Relaxed structures: CaSc4Ga5

Films of CaSc4Ga5 were cut with (110) or (101) faces. Each has the bulk's composition, and bare surfaces. Indices refer to the conventional cell of the ordered crystal (P4/mmm). On the cubic axes of the simpler crystal in which Ca and Sc aren't told apart, (110) is of the type {110} and (101) is of the type {510}. The in-plane lattice was held at the bulk's, and all atoms relaxed.

CaSc4Ga5 (P4/mmm), relaxed in r2SCAN+D3(BJ)-ATM+SOC:
{"group": "P4/mmm", "cell": {"a": 3.385, "c": 16.866}, "sites": [["Ca", "1a", 0, 0, 0], ["Ga", "1d", 0.5, 0.5, 0.5], ["Ga", "2h", 0.5, 0.5, 0.1175], ["Ga", "2h", 0.5, 0.5, 0.3079], ["Sc", "2g", 0, 0, 0.2104], ["Sc", "2g", 0, 0, 0.4037]]}

The (110) surface of CaSc4Ga5 (P4/mmm), 9.5 Å film, relaxed in r2SCAN+D3(BJ)-ATM+SOC:
40
Lattice="16.8621 0 0 0 4.7874 0 0 0 20.136" pbc="T T F"
Ca 0 2.394 6.063
Ga 5.157 0 6.434
Ga 8.431 0 6.44
Ga 11.705 0 6.434
Sc 6.808 2.394 6.386
Sc 10.054 2.394 6.386
Ga 2.149 0 6.526
Ga 14.713 0 6.526
Sc 3.603 2.394 6.522
Sc 13.259 2.394 6.522
Ca 0 0 8.844
Ga 1.838 2.394 8.754
Ga 5.229 2.394 8.816
Ga 8.431 2.394 8.783
Ga 11.633 2.394 8.816
Ga 15.024 2.394 8.754
Sc 6.809 0 8.909
Sc 10.053 0 8.909
Sc 3.509 0 9.017
Sc 13.353 0 9.017
Sc 3.509 2.394 11.119
Sc 13.353 2.394 11.119
Sc 6.809 2.394 11.227
Sc 10.053 2.394 11.227
Ga 5.229 0 11.32
Ga 11.633 0 11.32
Ca 0 2.394 11.292
Ga 1.838 0 11.382
Ga 8.431 0 11.353
Ga 15.024 0 11.382
Sc 3.603 0 13.614
Sc 13.259 0 13.614
Ga 2.149 2.394 13.61
Ga 14.713 2.394 13.61
Sc 6.808 0 13.75
Sc 10.054 0 13.75
Ga 5.157 2.394 13.702
Ga 8.431 2.394 13.696
Ga 11.705 2.394 13.702
Ca 0 0 14.073

The (101) surface of CaSc4Ga5 (P4/mmm), 9.9 Å film, relaxed in r2SCAN:
30
Lattice="17.2789 0 0 0 3.4026 0 0 0 22.262" pbc="T T F"
Sc 9.692 0 6.669
Ga 1.904 1.701 6.657
Sc 12.997 0 7.246
Ga 4.706 1.701 7.392
Ga 7.684 1.701 7.446
Ca 16.718 0 7.533
Ga 11.1 1.701 8.45
Sc 2.888 0 8.646
Ga 14.499 1.701 8.891
Sc 6.087 0 9.131
Sc 9.157 0 9.741
Ga 0.886 1.701 9.758
Sc 12.545 0 10.431
Ga 4.172 1.701 10.611
Ca 15.954 0 11.131
Ga 7.315 1.701 11.131
Ga 10.457 1.701 11.651
Sc 2.084 0 11.831
Sc 5.473 0 12.521
Ga 13.744 1.701 12.503
Sc 8.543 0 13.131
Ga 0.131 1.701 13.371
Sc 11.742 0 13.616
Ga 3.53 1.701 13.812
Ca 15.19 0 14.729
Ga 6.946 1.701 14.816
Ga 9.923 1.701 14.87
Sc 1.633 0 15.016
Sc 4.938 0 15.592
Ga 12.725 1.701 15.604

The (101) surface of CaSc4Ga5 (P4/mmm), 9.9 Å film, relaxed in PBEsol:
30
Lattice="17.1814 0 0 0 3.364 0 0 0 22.262" pbc="T T F"
Sc 9.664 0 6.712
Ga 1.88 1.682 6.699
Sc 12.926 0 7.287
Ga 4.681 1.682 7.413
Ca 16.595 0 7.541
Ga 7.651 1.682 7.485
Ga 11.048 1.682 8.499
Sc 2.867 0 8.672
Ga 14.418 1.682 8.937
Sc 6.049 0 9.153
Sc 9.097 0 9.747
Ga 0.851 1.682 9.746
Sc 12.482 0 10.453
Ga 4.148 1.682 10.623
Ca 15.864 0 11.131
Ga 7.273 1.682 11.131
Ga 10.399 1.682 11.639
Sc 2.065 0 11.809
Sc 5.45 0 12.515
Ga 13.696 1.682 12.516
Sc 8.498 0 13.109
Ga 0.129 1.682 13.325
Sc 11.68 0 13.59
Ga 3.499 1.682 13.763
Ca 15.133 0 14.721
Ga 6.896 1.682 14.777
Ga 9.866 1.682 14.849
Sc 1.621 0 14.975
Sc 4.883 0 15.55
Ga 12.667 1.682 15.563

The (101) surface of CaSc4Ga5 (P4/mmm), 9.9 Å film, relaxed in r2SCAN+D3(BJ)-ATM+SOC:
30
Lattice="17.1985 0 0 0 3.3852 0 0 0 22.262" pbc="T T F"
Sc 9.652 0 6.678
Ga 1.907 1.693 6.655
Sc 12.947 0 7.251
Ga 4.689 1.693 7.395
Ga 7.639 1.693 7.447
Ca 16.643 0 7.532
Ga 11.056 1.693 8.466
Sc 2.872 0 8.655
Ga 14.442 1.693 8.904
Sc 6.055 0 9.144
Sc 9.111 0 9.738
Ga 0.869 1.693 9.758
Sc 12.498 0 10.438
Ga 4.15 1.693 10.622
Ca 15.88 0 11.131
Ga 7.281 1.693 11.131
Ga 10.412 1.693 11.64
Sc 2.064 0 11.824
Sc 5.451 0 12.524
Ga 13.693 1.693 12.504
Sc 8.507 0 13.118
Ga 0.12 1.693 13.358
Sc 11.69 0 13.607
Ga 3.506 1.693 13.796
Ca 15.117 0 14.73
Ga 6.922 1.693 14.815
Ga 9.873 1.693 14.867
Sc 1.614 0 15.011
Sc 4.91 0 15.584
Ga 12.655 1.693 15.607
